Relaxed structures: TiVInC

One point defect at a time was put into TiVInC: C vacancy; In vacancy; Ti interstitial. The perfect cell has 32 atoms. Its lattice was held, and the atoms relaxed.

TiVInC (P63mc), relaxed in r2SCAN+D3(BJ)-ATM:
{"group": "P6_3mc", "cell": {"a": 3.06, "c": 13.759}, "sites": [["C", "2a", 0, 0, 0.0814], ["In", "2b", "1/3", "2/3", 0.3235], ["Ti", "2b", "1/3", "2/3", 0.9994], ["V", "2b", "1/3", "2/3", 0.6557]]}

A neutral C vacancy in TiVInC (P63mc), 32-atom cell, spin-polarized, relaxed in r2SCAN:
{"group": "P3m1", "cell": {"a": 6.146, "c": 13.797}, "sites": [["C", "1a", 0, 0, 0.9183], ["C", "3d", 0.0001, 0.5001, 0.9183], ["C", "3d", 0.5006, 0.0013, 0.4188], ["In", "1b", "1/3", "2/3", 0.1756], ["In", "1c", "2/3", "1/3", 0.6762], ["In", "3d", 0.1665, 0.3331, 0.6764], ["In", "3d", 0.3328, 0.1664, 0.1765], ["Ti", "1b", "1/3", "2/3", 0.5005], ["Ti", "1c", "2/3", "1/3", 0.9998], ["Ti", "3d", 0.1666, 0.3331, 0.0001], ["Ti", "3d", 0.3392, 0.1696, 0.5009], ["V", "1b", "1/3", "2/3", 0.8451], ["V", "1c", "2/3", "1/3", 0.3464], ["V", "3d", 0.1704, 0.3409, 0.3444], ["V", "3d", 0.3333, 0.1667, 0.8445]]}

A neutral C vacancy in TiVInC (P63mc), 32-atom cell, spin-polarized, relaxed in PBEsol:
{"group": "P3m1", "cell": {"a": 6.096, "c": 13.708}, "sites": [["C", "1a", 0, 0, 0.9187], ["C", "3d", 0.0002, 0.5001, 0.9187], ["C", "3d", 0.0004, 0.5002, 0.4186], ["In", "1b", "1/3", "2/3", 0.1768], ["In", "1c", "2/3", "1/3", 0.6755], ["In", "3d", 0.1665, 0.3331, 0.6764], ["In", "3d", 0.3329, 0.1664, 0.1765], ["Ti", "1b", "1/3", "2/3", 0.5007], ["Ti", "1c", "2/3", "1/3", 0.0003], ["Ti", "3d", 0.1667, 0.3334, 0.0007], ["Ti", "3d", 0.338, 0.169, 0.5005], ["V", "1b", "1/3", "2/3", 0.8449], ["V", "1c", "2/3", "1/3", 0.3456], ["V", "3d", 0.17, 0.34, 0.3438], ["V", "3d", 0.3335, 0.1667, 0.8444]]}

A neutral C vacancy in TiVInC (P63mc), 32-atom cell, spin-polarized, relaxed in r2SCAN+D3(BJ)-ATM:
{"group": "P3m1", "cell": {"a": 6.12, "c": 13.759}, "sites": [["C", "1a", 0, 0, 0.9183], ["C", "3d", 0.0001, 0.5001, 0.9184], ["C", "3d", 0.5006, 0.0012, 0.4188], ["In", "1b", "1/3", "2/3", 0.1758], ["In", "1c", "2/3", "1/3", 0.676], ["In", "3d", 0.1665, 0.3331, 0.6763], ["In", "3d", 0.3328, 0.1664, 0.1765], ["Ti", "1b", "1/3", "2/3", 0.5007], ["Ti", "1c", "2/3", "1/3", 0.0002], ["Ti", "3d", 0.1666, 0.3331, 0.0005], ["Ti", "3d", 0.3384, 0.1692, 0.5011], ["V", "1b", "1/3", "2/3", 0.8447], ["V", "1c", "2/3", "1/3", 0.3461], ["V", "3d", 0.17, 0.3401, 0.3442], ["V", "3d", 0.3334, 0.1667, 0.8441]]}

A neutral In vacancy in TiVInC (P63mc), 32-atom cell, spin-polarized, relaxed in r2SCAN:
{"group": "P3m1", "cell": {"a": 6.146, "c": 13.797}, "sites": [["C", "1b", "1/3", "2/3", 0.4202], ["C", "1b", "1/3", "2/3", 0.9188], ["C", "3d", 0.3331, 0.1666, 0.4191], ["C", "3d", 0.3355, 0.1677, 0.9167], ["In", "1c", "2/3", "1/3", 0.177], ["In", "3d", 0.1666, 0.3331, 0.1764], ["In", "3d", 0.5002, 0.0003, 0.6763], ["Ti", "1a", 0, 0, 0.9981], ["Ti", "1c", "2/3", "1/3", 0.501], ["Ti", "3d", 0.166, 0.3319, 0.501], ["Ti", "3d", 0.5009, 0.0019, 0.0001], ["V", "1a", 0, 0, 0.345], ["V", "1c", "2/3", "1/3", 0.8439], ["V", "3d", 0.169, 0.3379, 0.8447], ["V", "3d", 0.5, 0.0001, 0.3456]]}

A neutral In vacancy in TiVInC (P63mc), 32-atom cell, spin-polarized, relaxed in PBEsol:
{"group": "P3m1", "cell": {"a": 6.096, "c": 13.708}, "sites": [["C", "1b", "1/3", "2/3", 0.4202], ["C", "1b", "1/3", "2/3", 0.9154], ["C", "3d", 0.3327, 0.1664, 0.4199], ["C", "3d", 0.3338, 0.1669, 0.9172], ["In", "1c", "2/3", "1/3", 0.1763], ["In", "3d", 0.1666, 0.3331, 0.1763], ["In", "3d", 0.5005, 0.001, 0.6765], ["Ti", "1a", 0, 0, 0.9993], ["Ti", "1c", "2/3", "1/3", 0.5015], ["Ti", "3d", 0.1669, 0.3337, 0.5017], ["Ti", "3d", 0.5002, 0.0003, 0.9995], ["V", "1a", 0, 0, 0.3453], ["V", "1c", "2/3", "1/3", 0.8436], ["V", "3d", 0.166, 0.332, 0.8443], ["V", "3d", 0.5003, 0.0005, 0.3454]]}

A neutral In vacancy in TiVInC (P63mc), 32-atom cell, spin-polarized, relaxed in r2SCAN+D3(BJ)-ATM:
{"group": "P3m1", "cell": {"a": 6.12, "c": 13.759}, "sites": [["C", "1b", "1/3", "2/3", 0.4204], ["C", "1b", "1/3", "2/3", 0.9185], ["C", "3d", 0.3331, 0.1666, 0.4191], ["C", "3d", 0.3353, 0.1677, 0.9168], ["In", "1c", "2/3", "1/3", 0.177], ["In", "3d", 0.1666, 0.3332, 0.1764], ["In", "3d", 0.5002, 0.0004, 0.6762], ["Ti", "1a", 0, 0, 0.9986], ["Ti", "1c", "2/3", "1/3", 0.5014], ["Ti", "3d", 0.1658, 0.3317, 0.5015], ["Ti", "3d", 0.5008, 0.0017, 0.0004], ["V", "1a", 0, 0, 0.3447], ["V", "1c", "2/3", "1/3", 0.8435], ["V", "3d", 0.0001, 0.5, 0.3453], ["V", "3d", 0.1687, 0.3374, 0.8441]]}

A neutral Ti interstitial in TiVInC (P63mc), 32-atom cell, relaxed in r2SCAN:
33
Lattice="6.1463 0 0 -3.0731 5.3228 0 0 0 13.7969" pbc="T T T"
Ti 3.073 1.646 0.084
Ti 0 1.699 0.181
Ti -1.514 4.286 0.18
Ti 1.514 4.286 0.18
In 1.543 0.854 2.503
In 4.603 0.854 2.503
In 0 3.511 2.527
In 3.073 3.494 2.512
V 0 1.827 4.761
V 3.073 1.792 4.774
V -1.51 4.478 4.76
V 1.51 4.478 4.76
C 0 0.086 5.72
C 3.073 0.035 5.806
C -1.531 2.705 5.76
C 1.531 2.705 5.76
Ti 3.073 3.677 6.779
Ti 1.526 0.937 6.883
Ti 4.62 0.937 6.883
Ti 0 3.577 6.921
In 3.073 2.176 8.904
In -1.55 4.467 9.322
In 1.55 4.467 9.322
In 0 1.761 9.411
Ti 3.073 0.718 10.931
V 3.073 3.353 11.746
V 1.226 0.759 11.848
V 4.92 0.759 11.848
V 0 3.473 11.792
C 1.519 2.56 12.806
C 4.628 2.56 12.806
C 0 5.198 12.848
C 3.073 5.053 12.981

A neutral Ti interstitial in TiVInC (P63mc), 32-atom cell, relaxed in PBEsol:
33
Lattice="6.0964 0 0 -3.0482 5.2796 0 0 0 13.7077" pbc="T T T"
Ti 3.048 1.635 0.087
Ti 0 1.68 0.185
Ti -1.495 4.246 0.187
Ti 1.495 4.246 0.187
In 1.532 0.848 2.484
In 4.565 0.848 2.484
In 0 3.483 2.511
In 3.048 3.469 2.493
V 0 1.817 4.723
V 3.048 1.779 4.739
V -1.498 4.443 4.722
V 1.498 4.443 4.722
C 0 0.086 5.676
C -1.519 2.685 5.724
C 1.519 2.685 5.724
C 3.048 0.035 5.767
Ti 3.048 3.652 6.736
Ti 1.511 0.928 6.839
Ti 4.586 0.928 6.839
Ti 0 3.548 6.878
In 3.048 2.157 8.83
In -1.532 4.43 9.261
In 1.532 4.43 9.261
In 0 1.743 9.358
Ti 3.048 0.728 10.85
V 3.048 3.346 11.675
V 0 3.44 11.714
V 1.227 0.736 11.782
V 4.869 0.736 11.782
C 1.505 2.535 12.724
C 4.592 2.535 12.724
C 0 5.159 12.755
C 3.048 5.015 12.914

A neutral Ti interstitial in TiVInC (P63mc), 32-atom cell, relaxed in r2SCAN+D3(BJ)-ATM:
33
Lattice="6.1198 0 0 -3.0599 5.2999 0 0 0 13.759" pbc="T T T"
Ti 3.06 1.64 0.088
Ti 0 1.69 0.185
Ti -1.507 4.267 0.184
Ti 1.507 4.267 0.184
In 1.537 0.85 2.494
In 4.583 0.85 2.494
In 0 3.496 2.519
In 3.06 3.479 2.504
V 0 1.819 4.742
V -1.503 4.458 4.741
V 1.503 4.458 4.741
V 3.06 1.784 4.756
C 0 0.085 5.703
C -1.524 2.693 5.746
C 1.524 2.693 5.746
C 3.06 0.034 5.792
Ti 3.06 3.663 6.768
Ti 1.519 0.932 6.871
Ti 4.601 0.932 6.871
Ti 0 3.562 6.911
In 3.06 2.164 8.881
In -1.544 4.448 9.297
In 1.544 4.448 9.297
In 0 1.756 9.383
Ti 3.06 0.715 10.902
V 3.06 3.341 11.706
V 1.219 0.755 11.809
V 4.901 0.755 11.809
V 0 3.459 11.753
C 1.512 2.549 12.77
C 4.608 2.549 12.77
C 0 5.176 12.815
C 3.06 5.032 12.948
